Relaxed structures: CaSiO3

The amount of Y in CaSiO3 was varied, by putting it in place of one Ca atom in cells of 70, 40 and 20 atoms. In each cell the atoms and the lattice relaxed.

Y substituting for Ca in CaSiO3 (Pm-3m), 7.14% Y, relaxed in r2SCAN (our DFT code) (doubtful: the cell's symmetry or starting geometry may have kept it from a lower structure):
{"group": "R-3", "cell": {"a": 13.425, "c": 12.43}, "sites": [["Ca", "3b", 0, 0, 0.5], ["Ca", "18f", 0.0472, 0.2377, 0.6661], ["Ca", "18f", 0.0483, 0.2389, 0.1671], ["O", "9d", 0, 0.5, 0.5], ["O", "9e", 0, 0.5, 0], ["O", "18f", 0.0233, 0.6187, 0.3328], ["O", "18f", 0.0235, 0.1175, 0.8356], ["O", "18f", 0.0236, 0.1191, 0.3327], ["O", "18f", 0.0242, 0.6188, 0.833], ["O", "18f", 0.0705, 0.8591, 0.9998], ["O", "18f", 0.071, 0.857, 0.4998], ["Si", "6c", 0, 0, 0.2516], ["Si", "18f", 0.0478, 0.238, 0.4168], ["Si", "18f", 0.0479, 0.2396, 0.9163], ["Y", "3a", 0, 0, 0]]}

Y substituting for Ca in CaSiO3 (Pm-3m), 7.14% Y, relaxed in PBEsol (our DFT code) (doubtful: the cell's symmetry or starting geometry may have kept it from a lower structure):
{"group": "R-3", "cell": {"a": 13.429, "c": 12.435}, "sites": [["Ca", "3b", 0, 0, 0.5], ["Ca", "18f", 0.0471, 0.2376, 0.666], ["Ca", "18f", 0.0483, 0.2389, 0.1671], ["O", "9d", 0, 0.5, 0.5], ["O", "9e", 0, 0.5, 0], ["O", "18f", 0.0231, 0.6187, 0.3326], ["O", "18f", 0.0234, 0.1173, 0.8359], ["O", "18f", 0.0235, 0.1192, 0.3325], ["O", "18f", 0.0242, 0.6185, 0.8329], ["O", "18f", 0.0704, 0.8594, 0.9997], ["O", "18f", 0.0709, 0.857, 0.4997], ["Si", "6c", 0, 0, 0.2514], ["Si", "18f", 0.0478, 0.2381, 0.4168], ["Si", "18f", 0.0478, 0.2395, 0.9164], ["Y", "3a", 0, 0, 0]]}

Y substituting for Ca in CaSiO3 (Pm-3m), 7.14% Y, relaxed in r2SCAN+D3(BJ)-ATM (our DFT code) (doubtful: the cell's symmetry or starting geometry may have kept it from a lower structure):
{"group": "R-3", "cell": {"a": 13.395, "c": 12.403}, "sites": [["Ca", "3b", 0, 0, 0.5], ["Ca", "18f", 0.0472, 0.2377, 0.6661], ["Ca", "18f", 0.0483, 0.2389, 0.1671], ["O", "9d", 0, 0.5, 0.5], ["O", "9e", 0, 0.5, 0], ["O", "18f", 0.0233, 0.6187, 0.3328], ["O", "18f", 0.0235, 0.1176, 0.8356], ["O", "18f", 0.0236, 0.1191, 0.3327], ["O", "18f", 0.0241, 0.6187, 0.833], ["O", "18f", 0.0705, 0.859, 0.9998], ["O", "18f", 0.0711, 0.857, 0.4998], ["Si", "6c", 0, 0, 0.2516], ["Si", "18f", 0.0478, 0.238, 0.4168], ["Si", "18f", 0.0478, 0.2396, 0.9163], ["Y", "3a", 0, 0, 0]]}

Y substituting for Ca in CaSiO3 (Pm-3m), 12.5% Y, spin-polarized, relaxed in r2SCAN (our DFT code) (doubtful: the cell's symmetry or starting geometry may have kept it from a lower structure):
{"group": "Pm-3m", "cell": {"a": 7.181}, "sites": [["Ca", "1b", 0.5, 0.5, 0.5], ["Ca", "3c", 0, 0.5, 0.5], ["Ca", "3d", 0, 0, 0.5], ["O", "12i", 0, 0.2475, 0.2475], ["O", "12j", 0.2497, 0.2497, 0.5], ["Si", "8g", 0.2514, 0.2514, 0.2514], ["Y", "1a", 0, 0, 0]]}

Y substituting for Ca in CaSiO3 (Pm-3m), 12.5% Y, spin-polarized, relaxed in PBEsol (our DFT code) (doubtful: the cell's symmetry or starting geometry may have kept it from a lower structure):
{"group": "Pm-3m", "cell": {"a": 7.196}, "sites": [["Ca", "1b", 0.5, 0.5, 0.5], ["Ca", "3c", 0, 0.5, 0.5], ["Ca", "3d", 0, 0, 0.5], ["O", "12i", 0, 0.2467, 0.2467], ["O", "12j", 0.2494, 0.2494, 0.5], ["Si", "8g", 0.2512, 0.2512, 0.2512], ["Y", "1a", 0, 0, 0]]}

Y substituting for Ca in CaSiO3 (Pm-3m), 12.5% Y, spin-polarized, relaxed in r2SCAN+D3(BJ)-ATM (our DFT code) (doubtful: the cell's symmetry or starting geometry may have kept it from a lower structure):
{"group": "Pm-3m", "cell": {"a": 7.165}, "sites": [["Ca", "1b", 0.5, 0.5, 0.5], ["Ca", "3c", 0, 0.5, 0.5], ["Ca", "3d", 0, 0, 0.5], ["O", "12i", 0, 0.2476, 0.2476], ["O", "12j", 0.2497, 0.2497, 0.5], ["Si", "8g", 0.2514, 0.2514, 0.2514], ["Y", "1a", 0, 0, 0]]}

Y substituting for Ca in CaSiO3 (Pm-3m), 25% Y, spin-polarized, relaxed in r2SCAN (our DFT code) (doubtful: the cell's symmetry or starting geometry may have kept it from a lower structure):
{"group": "Im-3m", "cell": {"a": 7.206}, "sites": [["Ca", "6b", 0, 0, 0.5], ["O", "24h", 0, 0.2481, 0.2481], ["Si", "8c", 0.25, 0.25, 0.25], ["Y", "2a", 0, 0, 0]]}

Y substituting for Ca in CaSiO3 (Pm-3m), 25% Y, spin-polarized, relaxed in PBEsol (our DFT code) (doubtful: the cell's symmetry or starting geometry may have kept it from a lower structure):
{"group": "Im-3m", "cell": {"a": 7.2}, "sites": [["Ca", "6b", 0, 0, 0.5], ["O", "24h", 0, 0.2479, 0.2479], ["Si", "8c", 0.25, 0.25, 0.25], ["Y", "2a", 0, 0, 0]]}

Y substituting for Ca in CaSiO3 (Pm-3m), 25% Y, spin-polarized, relaxed in LDA (ABINIT) (doubtful: the cell's symmetry or starting geometry may have kept it from a lower structure):
{"group": "Im-3m", "cell": {"a": 7.119}, "sites": [["Ca", "6b", 0, 0, 0.5], ["O", "24h", 0, 0.248, 0.248], ["Si", "8c", 0.25, 0.25, 0.25], ["Y", "2a", 0, 0, 0]]}

Y substituting for Ca in CaSiO3 (Pm-3m), 25% Y, spin-polarized, relaxed in r2SCAN+D3(BJ)-ATM (our DFT code) (doubtful: the cell's symmetry or starting geometry may have kept it from a lower structure):
{"group": "Im-3m", "cell": {"a": 7.19}, "sites": [["Ca", "6b", 0, 0, 0.5], ["O", "24h", 0, 0.2482, 0.2482], ["Si", "8c", 0.25, 0.25, 0.25], ["Y", "2a", 0, 0, 0]]}
